Relaxed structures: NiIn2

Films of NiIn2 with (101) faces were cut to different thicknesses. Each has the bulk's composition, and bare surfaces. The in-plane lattice was held at the bulk's, and all atoms relaxed.

The (101) surface of NiIn2 (I4/mcm), 8.4 Å film, relaxed in PBE (Quantum ESPRESSO):
12
Lattice="5.3266 0.0024 0 -1.419 5.1341 0 0 0 19.9183" pbc="T T F"
In 1.93 4.236 6.415
In -0.498 1.971 6.888
Ni -0.767 4.579 7.017
In 1.985 1.151 8.537
Ni 0.7 3.555 8.986
In 3.342 4.101 9.256
In -0.497 1.844 10.662
Ni 2.145 2.39 10.932
In 0.86 4.793 11.381
Ni 3.612 1.366 12.902
In 3.344 3.974 13.031
In 0.915 1.709 13.504

The (101) surface of NiIn2 (I4/mcm), 10.5 Å film, relaxed in PBE (Quantum ESPRESSO):
15
Lattice="5.3266 0.0024 0 -1.419 5.1341 0 0 0 22.014" pbc="T T F"
In 1.921 4.203 6.441
In 4.777 1.924 6.957
Ni -0.768 4.537 7.071
In 1.98 1.137 8.565
Ni 0.682 3.508 8.986
In 3.316 4.079 9.292
In 4.799 1.781 10.676
Ni 2.11 2.402 11.007
In 0.794 4.827 11.338
In 3.405 4.012 12.722
Ni 3.557 1.32 13.028
In 0.926 1.938 13.449
Ni 4.936 0.197 14.943
In 0.938 4.845 15.057
In 3.897 2.7 15.573
